Relaxed structures: LiScF4

In LiScF4 at 2.5 GPa, every Sc atom was replaced by Al or In. Each began in the structure of LiScF4, and the atoms and the lattice relaxed at 2.5 GPa within its symmetry.

LiAlF4 (R-3m), at 2.5 GPa, relaxed in PBE (Quantum ESPRESSO):
{"group": "R-3m", "cell": {"a": 3.556, "c": 15.727}, "sites": [["Al", "3b", 0, 0, 0.5], ["F", "6c", 0, 0, 0.1396], ["F", "6c", 0, 0, 0.3881], ["Li", "3a", 0, 0, 0]]}

LiInF4 (R-3m), at 2.5 GPa, relaxed in PBE (Quantum ESPRESSO):
{"group": "R-3m", "cell": {"a": 3.819, "c": 16.677}, "sites": [["F", "6c", 0, 0, 0.131], ["F", "6c", 0, 0, 0.3781], ["In", "3b", 0, 0, 0.5], ["Li", "3a", 0, 0, 0]]}
